Computed properties of TiTaInC (P63mc)

This crystal was built from TiVInC (P63mc) by replacing V by Ta.

Our DFT code relaxed the cell in r2SCAN, with our DFT code's soft PAW datasets, plane waves to 500 eV, Gaussian smearing of 0.1 eV. A copy was also relaxed with the hybrid HSE06 (our DFT code) and PBEsol (our DFT code).

Computing times, on virtual CPUs of a shared AMD EPYC server
Method | k-points | One run
r2SCAN (our DFT code) | 13×13×3 | 56 s on 1 CPU
PBEsol (our DFT code) | 13×13×3 | 28 s on 1 CPU
LAK (VASP) | 13×13×3 | not given
TM (VASP) | 13×13×3 | not given
HSE06 (our DFT code) | 11×11×3 | 75 s on 6 CPUs
One run is the wall time to compute the 8-atom cell from scratch, at fixed geometry with those k-points, plus any analysis of its bands, orbitals and charges, which differs between methods.

The formation energy's elemental references include diamond-cubic C. The resistivity is only the part that phonons cause in a perfect, ordered crystal, by the Boltzmann equation with harmonic phonons and no thermal expansion. In tests, half of 74 compounds measured 1.1 to 2 times r2SCAN's value, or 1.2 to 2.1 times PBEsol's, in part from their defects. A quarter measured more, carbides often several times as much, and a few about a third less than was computed. Spin-orbit coupling is left out, and can matter with Ta: in tests with Ta, W, Re, Ir and Pt, leaving it out put the resistivity 4 to 36% low. The mean over directions is the inverse of the mean conductivity, and is near a polycrystal's value. HSE06 tends to make a metal's bands too wide and its moments too large, so a GGA is often nearer to measurement.

The crystal is hexagonal, P63mc (No. 186), with a = 3.119 Å, c = 14.386 Å. Its sites are C 2a (0, 0, 0.4262); Ti 2b (1/3, 2/3, 0.0039); Ta 2b (1/3, 2/3, 0.3398); In 2b (2/3, 1/3, 0.1701).

Property | Method and value
Formation energy (eV/atom) | r2SCAN gives −0.700, HSE06 gives −0.714, PBEsol gives −0.656
Volume per atom (Å³) | r2SCAN gives 15.15, HSE06 gives 15.02, PBEsol gives 14.87
Resistivity from phonons at 300 K (mean over directions), in μΩ cm | r2SCAN gives 23.7, PBEsol gives 22.0
Bulk modulus (GPa) | PBEsol gives 167

It has no band gap in r2SCAN, and the states at the Fermi level are mainly Ti d and Ta d. It has none in HSE06 either.

At 0 K, r2SCAN finds no imaginary vibration in a supercell of 400 atoms.